Relaxed structures: Mn3AlC

In Mn3AlC, the spins of the Mn atoms were started parallel, alternating in sign from one plane of Mn to the next, or absent. Indices refer to the conventional cell of the ordered crystal (Pm-3m). The atoms, the lattice and the sizes of the moments relaxed in each state.

Mn3AlC (Pm-3m), spins ferromagnetic, relaxed in PBE (VASP):
{"group": "Pm-3m", "cell": {"a": 3.8}, "sites": [["Al", "1a", 0, 0, 0], ["C", "1b", 0.5, 0.5, 0.5], ["Mn", "3c", 0, 0.5, 0.5]]}

Mn3AlC (started in Pm-3m), spins alternating (111) planes, relaxed in PBE (VASP):
{"group": "R-3m", "cell": {"a": 5.313, "c": 6.82}, "sites": [["Al", "3a", 0, 0, 0], ["C", "3b", 0, 0, 0.5], ["Mn", "9e", 0, 0.5, 0]]}

Mn3AlC (Pm-3m), no spin, relaxed in PBE (VASP):
{"group": "Pm-3m", "cell": {"a": 3.775}, "sites": [["Al", "1a", 0, 0, 0], ["C", "1b", 0.5, 0.5, 0.5], ["Mn", "3c", 0, 0.5, 0.5]]}
